Relaxed structures: BiTe

One point defect at a time was put into BiTe: Bi vacancy (site 1 of 3); B interstitial; C interstitial. The perfect cell has 36 atoms. Its lattice was held, and the atoms relaxed.

A neutral B interstitial in BiTe (P-3m1), 36-atom cell, relaxed in PBE+D3(BJ) (Quantum ESPRESSO):
{"group": "P31m", "cell": {"a": 7.655, "c": 23.734}, "sites": [["B", "1a", 0, 0, 0.9755], ["Bi", "1a", 0, 0, 0.2991], ["Bi", "1a", 0, 0, 0.5357], ["Bi", "2b", "1/3", "2/3", 0.2939], ["Bi", "2b", "1/3", "2/3", 0.5357], ["Bi", "3c", 0, 0.3417, 0.8692], ["Bi", "3c", 0, 0.3591, 0.1296], ["Bi", "3c", 0, 0.6672, 0.4644], ["Bi", "3c", 0, 0.6721, 0.7045], ["Te", "1a", 0, 0, 0.0697], ["Te", "1a", 0, 0, 0.7898], ["Te", "2b", "1/3", "2/3", 0.0527], ["Te", "2b", "1/3", "2/3", 0.7859], ["Te", "3c", 0, 0.3347, 0.6314], ["Te", "3c", 0, 0.3375, 0.3676], ["Te", "3c", 0, 0.6763, 0.2113], ["Te", "3c", 0, 0.7066, 0.9457]]}

A neutral C interstitial in BiTe (P-3m1), 36-atom cell, spin-polarized, relaxed in PBE+D3(BJ) (Quantum ESPRESSO):
37
Lattice="6.6293 -3.8274 0 0 -7.6549 0 0 0 -23.7344" pbc="T T T"
Te 4.371 -5.155 -22.49
Te 6.507 -8.911 -22.386
Te 2.187 -1.428 -22.386
Bi 4.332 -7.661 -20.693
Bi 2.181 -3.936 -20.693
Bi 6.555 -3.894 -20.736
Te 2.125 -6.452 -18.697
Te 6.59 -6.419 -18.746
Te 4.386 -2.601 -18.746
Bi 6.591 -8.968 -16.765
Bi 4.387 -5.146 -16.777
Bi 2.179 -1.325 -16.765
Te 6.6 -3.868 -15.05
Te 4.375 -7.686 -15.041
Te 2.181 -3.886 -15.041
Bi 4.45 -10.209 -12.736
Bi 2.237 -6.387 -12.725
Bi 0.034 -2.559 -12.736
Bi 4.45 -5.109 -11.056
Bi 2.242 -8.945 -11.042
Bi 0.024 -5.104 -11.042
Te 0.073 -7.636 -8.724
Te 4.512 -7.606 -8.747
Te 2.319 -3.807 -8.747
Bi 4.501 -10.124 -7.023
Bi 2.266 -6.37 -6.973
Bi 0.133 -2.558 -7.023
Te 4.579 -5.035 -5.142
Te 2.258 -8.846 -5.043
Te 0.118 -5.14 -5.043
Bi 4.514 -7.477 -3.11
Bi 2.432 -3.87 -3.11
Bi 6.604 -3.866 -2.931
C 3.058 -5.913 -2.235
Te 4.41 -10.101 -1.315
Te 0.107 -2.648 -1.315
Te 1.817 -6.63 -0.744
